Relaxed structures: Ca3SiO

The amount of S in Ca3SiO was varied, by putting it in place of one O atom in cells of 60, 40 and 20 atoms. In each cell the atoms and the lattice relaxed.

Ca3SiO (Imma), relaxed in B3LYP (our DFT code):
{"group": "Imma", "cell": {"a": 6.683, "b": 9.46, "c": 6.716}, "sites": [["Ca", "4e", 0, 0.25, 0.0472], ["Ca", "8g", 0.25, 0.0243, 0.75], ["O", "4a", 0, 0, 0], ["Si", "4e", 0, 0.25, 0.5017]]}

S substituting for O in Ca3SiO (Imma), 8.33% S, relaxed in HSE06 (our DFT code):
{"group": "C2/m", "cell": {"a": 11.646, "b": 20.094, "c": 11.632, "beta": 109.18}, "sites": [["Ca", "4i", 0.0992, 0, 0.8311], ["Ca", "4i", 0.1041, 0.5, 0.3544], ["Ca", "8j", 0.0953, 0.3302, 0.8485], ["Ca", "8j", 0.1027, 0.167, 0.3518], ["Ca", "8j", 0.134, 0.4162, 0.6119], ["Ca", "8j", 0.1359, 0.2494, 0.6127], ["Ca", "8j", 0.1359, 0.4173, 0.1127], ["Ca", "8j", 0.1394, 0.0845, 0.6091], ["Ca", "8j", 0.1398, 0.2514, 0.1132], ["Ca", "8j", 0.1538, 0.0892, 0.1162], ["O", "2d", 0, 0.5, 0.5], ["O", "4g", 0, 0.333, 0], ["O", "4h", 0, 0.1663, 0.5], ["O", "4i", 0.2495, 0.5, 0.254], ["O", "8j", 0.2454, 0.3315, 0.7478], ["S", "2a", 0, 0, 0], ["Si", "4i", 0.1186, 0.5, 0.8741], ["Si", "4i", 0.1332, 0, 0.3813], ["Si", "8j", 0.1259, 0.1681, 0.8728], ["Si", "8j", 0.1269, 0.3327, 0.3774]]}

S substituting for O in Ca3SiO (Imma), 8.33% S, relaxed in PBEsol (our DFT code):
{"group": "C2/m", "cell": {"a": 11.531, "b": 19.903, "c": 11.518, "beta": 109.14}, "sites": [["Ca", "4i", 0.0996, 0, 0.8315], ["Ca", "4i", 0.1036, 0.5, 0.3544], ["Ca", "8j", 0.0957, 0.3303, 0.8487], ["Ca", "8j", 0.1028, 0.1669, 0.3519], ["Ca", "8j", 0.134, 0.4161, 0.6119], ["Ca", "8j", 0.1358, 0.4173, 0.1129], ["Ca", "8j", 0.1358, 0.2493, 0.6126], ["Ca", "8j", 0.1395, 0.0844, 0.6092], ["Ca", "8j", 0.1396, 0.2514, 0.1133], ["Ca", "8j", 0.1536, 0.0892, 0.1164], ["O", "2d", 0, 0.5, 0.5], ["O", "4g", 0, 0.333, 0], ["O", "4h", 0, 0.1662, 0.5], ["O", "4i", 0.2488, 0.5, 0.2541], ["O", "8j", 0.2453, 0.3312, 0.7474], ["S", "2a", 0, 0, 0], ["Si", "4i", 0.119, 0.5, 0.8744], ["Si", "4i", 0.1333, 0, 0.3809], ["Si", "8j", 0.1258, 0.1679, 0.8729], ["Si", "8j", 0.1269, 0.3328, 0.3774]]}

S substituting for O in Ca3SiO (Imma), 8.33% S, relaxed in r2SCAN (our DFT code):
{"group": "C2/m", "cell": {"a": 11.631, "b": 20.067, "c": 11.617, "beta": 109.18}, "sites": [["Ca", "4i", 0.0991, 0, 0.8309], ["Ca", "4i", 0.1041, 0.5, 0.3547], ["Ca", "8j", 0.0955, 0.3302, 0.8486], ["Ca", "8j", 0.1029, 0.1669, 0.3519], ["Ca", "8j", 0.1339, 0.4162, 0.612], ["Ca", "8j", 0.1357, 0.4174, 0.1128], ["Ca", "8j", 0.1358, 0.2493, 0.6127], ["Ca", "8j", 0.1395, 0.0845, 0.6092], ["Ca", "8j", 0.1397, 0.2514, 0.1134], ["Ca", "8j", 0.154, 0.0892, 0.116], ["O", "2d", 0, 0.5, 0.5], ["O", "4g", 0, 0.333, 0], ["O", "4h", 0, 0.1663, 0.5], ["O", "4i", 0.2492, 0.5, 0.254], ["O", "8j", 0.2453, 0.3314, 0.7476], ["S", "2a", 0, 0, 0], ["Si", "4i", 0.1185, 0.5, 0.8741], ["Si", "4i", 0.1334, 0, 0.3815], ["Si", "8j", 0.126, 0.1681, 0.8727], ["Si", "8j", 0.1269, 0.3327, 0.3774]]}

S substituting for O in Ca3SiO (Imma), 8.33% S, relaxed in B3LYP (our DFT code):
{"group": "C2/m", "cell": {"a": 11.733, "b": 20.214, "c": 11.711, "beta": 109.24}, "sites": [["Ca", "4i", 0.0939, 0, 0.8258], ["Ca", "4i", 0.101, 0.5, 0.3511], ["Ca", "8j", 0.0907, 0.3297, 0.8444], ["Ca", "8j", 0.0988, 0.1667, 0.3476], ["Ca", "8j", 0.136, 0.4162, 0.61], ["Ca", "8j", 0.1379, 0.4174, 0.1106], ["Ca", "8j", 0.1381, 0.2494, 0.6107], ["Ca", "8j", 0.1418, 0.0847, 0.6069], ["Ca", "8j", 0.142, 0.2513, 0.1109], ["Ca", "8j", 0.1577, 0.0891, 0.1128], ["O", "2d", 0, 0.5, 0.5], ["O", "4g", 0, 0.3328, 0], ["O", "4h", 0, 0.1663, 0.5], ["O", "4i", 0.2498, 0, 0.7462], ["O", "8j", 0.2454, 0.3317, 0.7483], ["S", "2a", 0, 0, 0], ["Si", "4i", 0.118, 0.5, 0.8744], ["Si", "4i", 0.1349, 0, 0.3831], ["Si", "8j", 0.1271, 0.1684, 0.873], ["Si", "8j", 0.1277, 0.3326, 0.3783]]}

S substituting for O in Ca3SiO (Imma), 12.5% S, relaxed in HSE06 (our DFT code):
{"group": "C2/m", "cell": {"a": 13.566, "b": 13.452, "c": 11.68, "beta": 125.31}, "sites": [["Ca", "4i", 0.0987, 0, 0.2686], ["Ca", "4i", 0.1022, 0.5, 0.2506], ["Ca", "8j", 0.0938, 0.2447, 0.7468], ["Ca", "8j", 0.1354, 0.3762, 0.0238], ["Ca", "8j", 0.1363, 0.3754, 0.5234], ["Ca", "8j", 0.142, 0.1263, 0.5341], ["Ca", "8j", 0.1557, 0.1327, 0.0427], ["O", "2b", 0, 0.5, 0], ["O", "4e", 0.25, 0.25, 0], ["O", "4h", 0, 0.2489, 0.5], ["O", "4i", 0.2498, 0.5, 0.496], ["S", "2a", 0, 0, 0], ["Si", "4i", 0.1186, 0.5, 0.7441], ["Si", "4i", 0.1322, 0, 0.7515], ["Si", "8j", 0.1281, 0.2522, 0.2533]]}

S substituting for O in Ca3SiO (Imma), 12.5% S, relaxed in PBEsol (our DFT code):
{"group": "C2/m", "cell": {"a": 13.439, "b": 13.324, "c": 11.562, "beta": 125.34}, "sites": [["Ca", "4i", 0.0989, 0, 0.2687], ["Ca", "4i", 0.102, 0.5, 0.25], ["Ca", "8j", 0.0942, 0.2448, 0.7471], ["Ca", "8j", 0.1354, 0.376, 0.0237], ["Ca", "8j", 0.136, 0.3754, 0.523], ["Ca", "8j", 0.1419, 0.1263, 0.5339], ["Ca", "8j", 0.1555, 0.1325, 0.0427], ["O", "2b", 0, 0.5, 0], ["O", "4e", 0.25, 0.25, 0], ["O", "4h", 0, 0.249, 0.5], ["O", "4i", 0.2492, 0.5, 0.4951], ["S", "2a", 0, 0, 0], ["Si", "4i", 0.1187, 0.5, 0.7438], ["Si", "4i", 0.1325, 0, 0.752], ["Si", "8j", 0.1279, 0.2521, 0.2533]]}

S substituting for O in Ca3SiO (Imma), 12.5% S, relaxed in r2SCAN (our DFT code):
{"group": "C2/m", "cell": {"a": 13.549, "b": 13.435, "c": 11.665, "beta": 125.31}, "sites": [["Ca", "4i", 0.0986, 0, 0.2687], ["Ca", "4i", 0.1023, 0.5, 0.2503], ["Ca", "8j", 0.094, 0.2446, 0.747], ["Ca", "8j", 0.1354, 0.3761, 0.0236], ["Ca", "8j", 0.136, 0.3754, 0.5229], ["Ca", "8j", 0.142, 0.1264, 0.534], ["Ca", "8j", 0.1559, 0.1327, 0.0434], ["O", "2b", 0, 0.5, 0], ["O", "4e", 0.25, 0.25, 0], ["O", "4h", 0, 0.2489, 0.5], ["O", "4i", 0.2496, 0.5, 0.4956], ["S", "2a", 0, 0, 0], ["Si", "4i", 0.1185, 0.5, 0.7439], ["Si", "4i", 0.1325, 0, 0.7515], ["Si", "8j", 0.1281, 0.2523, 0.2535]]}

S substituting for O in Ca3SiO (Imma), 12.5% S, relaxed in B3LYP (our DFT code):
{"group": "C2/m", "cell": {"a": 13.65, "b": 13.53, "c": 11.764, "beta": 125.2}, "sites": [["Ca", "4i", 0.0945, 0, 0.2686], ["Ca", "4i", 0.0993, 0.5, 0.2509], ["Ca", "8j", 0.0897, 0.2438, 0.7467], ["Ca", "8j", 0.1373, 0.3762, 0.0276], ["Ca", "8j", 0.138, 0.3753, 0.5269], ["Ca", "8j", 0.1442, 0.1263, 0.5383], ["Ca", "8j", 0.1594, 0.1327, 0.0495], ["O", "2b", 0, 0.5, 0], ["O", "4e", 0.25, 0.25, 0], ["O", "4h", 0, 0.2486, 0.5], ["O", "4i", 0.2495, 0, 0.5031], ["S", "2a", 0, 0, 0], ["Si", "4i", 0.1183, 0.5, 0.7432], ["Si", "4i", 0.1335, 0, 0.7515], ["Si", "8j", 0.1294, 0.2528, 0.254]]}

S substituting for O in Ca3SiO (Imma), 25% S, relaxed in HSE06 (our DFT code):
20
Lattice="6.8791 -0.0172 -0.003 0.0028 0.0026 -6.8108 -0.0246 9.6907 -0.0031" pbc="T T T"
S 6.873 -0.014 -6.807
O 6.86 4.832 -6.809
Si 3.638 7.176 -6.777
Ca 0.053 2.605 -6.357
Ca 2.166 9.333 -5.369
Ca 1.912 5.145 -5.293
Ca 5.326 5.161 -4.899
Ca 5.398 9.331 -4.622
Ca 3.535 2.483 -3.837
Si 0.229 7.191 -3.458
O 3.432 -0.006 -3.4
O 3.419 4.839 -3.402
Si 6.61 2.487 -3.346
Ca 3.304 7.196 -2.967
Ca 1.44 0.347 -2.181
Ca 1.513 4.518 -1.905
Ca 4.927 4.533 -1.511
Ca 4.673 0.345 -1.435
Ca 6.786 7.074 -0.446
Si 3.201 2.502 -0.026

S substituting for O in Ca3SiO (Imma), 25% S, relaxed in PBEsol (our DFT code):
20
Lattice="6.7982 -0.0232 -0.0022 0.002 0.0001 -6.7394 -0.0331 9.605 0.0005" pbc="T T T"
S 6.791 -0.022 -6.735
O 6.775 4.78 -6.735
Si 3.576 7.102 -6.706
Ca 0.041 2.575 -6.295
Ca 2.132 9.254 -5.311
Ca 1.866 5.085 -5.218
Ca 5.239 5.099 -4.862
Ca 5.327 9.25 -4.569
Ca 3.482 2.45 -3.783
O 3.391 -0.011 -3.364
O 3.374 4.792 -3.364
Si 0.208 7.121 -3.423
Si 6.541 2.463 -3.306
Ca 3.267 7.134 -2.945
Ca 1.422 0.333 -2.16
Ca 1.51 4.485 -1.866
Ca 4.883 4.499 -1.511
Ca 4.617 0.33 -1.417
Ca 6.708 7.009 -0.433
Si 3.173 2.482 -0.022

S substituting for O in Ca3SiO (Imma), 25% S, relaxed in r2SCAN (our DFT code):
20
Lattice="6.8637 -0.0185 -0.0026 0.0024 0.002 -6.8029 -0.0264 9.6825 -0.0022" pbc="T T T"
S 6.857 -0.015 -6.799
O 6.844 4.826 -6.8
Si 3.619 7.165 -6.772
Ca 0.054 2.601 -6.35
Ca 2.159 9.325 -5.361
Ca 1.897 5.136 -5.277
Ca 5.303 5.149 -4.902
Ca 5.384 9.324 -4.615
Ca 3.524 2.476 -3.827
Si 0.219 7.182 -3.452
O 3.424 -0.007 -3.396
O 3.411 4.834 -3.397
Si 6.602 2.486 -3.343
Ca 3.297 7.192 -2.967
Ca 1.437 0.344 -2.179
Ca 1.518 4.519 -1.893
Ca 4.924 4.532 -1.517
Ca 4.662 0.343 -1.434
Ca 6.767 7.067 -0.444
Si 3.202 2.503 -0.023

S substituting for O in Ca3SiO (Imma), 25% S, relaxed in MS-B86bl (VASP):
20
Lattice="7.0091 -0.0072 -0.0045 0.0044 0.0017 -6.8821 -0.0107 9.8091 -0.0018" pbc="T T T"
S 7.004 -0.004 -6.88
O 6.999 4.9 -6.881
Si 3.768 7.28 -6.834
Ca 0.093 2.632 -6.397
Ca 2.004 5.243 -5.394
Ca 2.228 9.435 -5.439
Ca 5.482 5.252 -4.904
Ca 5.527 9.432 -4.662
Ca 3.621 2.511 -3.903
Si 0.294 7.288 -3.507
O 3.497 -0.002 -3.437
Si 6.69 2.517 -3.368
O 3.492 4.903 -3.438
Ca 3.363 7.295 -2.973
Ca 1.456 0.373 -2.213
Ca 1.502 4.554 -1.971
Ca 4.98 4.563 -1.481
Ca 4.755 0.371 -1.436
Ca 6.891 7.174 -0.478
Si 3.216 2.526 -0.041

S substituting for O in Ca3SiO (Imma), 25% S, relaxed in B3LYP (our DFT code):
20
Lattice="6.987 -0.0025 -0.005 0.0049 0.0053 -6.8337 -0.0043 9.7366 -0.0068" pbc="T T T"
S 6.982 0.004 -6.832
O 6.98 4.872 -6.836
Si 3.783 7.226 -6.784
Ca 0.118 2.628 -6.317
Ca 2.012 5.231 -5.363
Ca 2.238 9.333 -5.405
Ca 5.478 5.244 -4.867
Ca 5.516 9.331 -4.625
Ca 3.642 2.51 -3.915
Si 0.319 7.232 -3.488
O 3.487 0.002 -3.413
O 3.484 4.871 -3.416
Si 6.65 2.509 -3.345
Ca 3.327 7.231 -2.917
Ca 1.453 0.41 -2.207
Ca 1.491 4.497 -1.965
Ca 4.956 4.511 -1.469
Ca 4.731 0.409 -1.428
Ca 6.851 7.113 -0.515
Si 3.185 2.515 -0.049
